Tetragonal ReMnAl2Pb2 from first principles

This crystal was derived from ReMnAl2Sn2 (P-4m2; itself made from MnAlGe by substitution) by replacing Sn by Pb.

Structure relaxed by PBEsol in the program VASP. Also run on that structure: rSCAN (VASP). Relaxed separately: the machine-learned potential PET-OMat-S.

Computing times, on virtual CPUs of a shared server
Method | k-points | One run
PBEsol (VASP) | 9×9×7 | 3.4 min on 4 CPUs
rSCAN (VASP) | 9×9×7 | 7.8 min on 4 CPUs
PET-OMat-S | n/a | under 1 s on 1 CPU
One run is the wall time to compute the 6-atom cell from scratch, at fixed geometry with those k-points, plus any analysis of its bands, orbitals and charges, which differs between methods.

The density of states is a broadened average over interpolated bands, and can be 20% or more from the value at the Fermi level itself. The formation energy's elemental references include antiferromagnetic fcc Mn. Bulk ReMnAl2Pb2 was computed with parallel spins. At its relaxed geometry under PBEsol, one antiparallel start ends about 30 meV per magnetic atom higher, and no other order was tried.

Formation energy (eV/atom): PBEsol gives 0.203, PET-OMat-S gives 0.211
Spin moment per atom (μB): PBEsol gives 0.46, rSCAN gives 0.49
Volume per atom (Å³): PBEsol gives 18.97, PET-OMat-S gives 19.88
Bulk modulus (GPa): PET-OMat-S gives 73
Density of states at E_F (states/eV per atom): PBEsol gives 0.37, rSCAN gives 0.29

It has no band gap in PBEsol, and the states at the Fermi level are mainly Mn d and Re d.

At 0 K, PET-OMat-S finds no imaginary vibration in a supercell of 48 atoms. In PBEsol it is unstable against its elements.

The crystal is tetragonal (P-4m2). Its primitive cell in POSCAR format:
ReMnAl2Pb2
1.0
4.2564 0 0
0 4.2564 0
0 0 6.2828
Al Mn Pb Re
2 1 2 1
Direct
0 0.5 0.7717
0.5 0 0.2283
0 0 0
0.5 0 0.6838
0 0.5 0.3162
0.5 0.5 0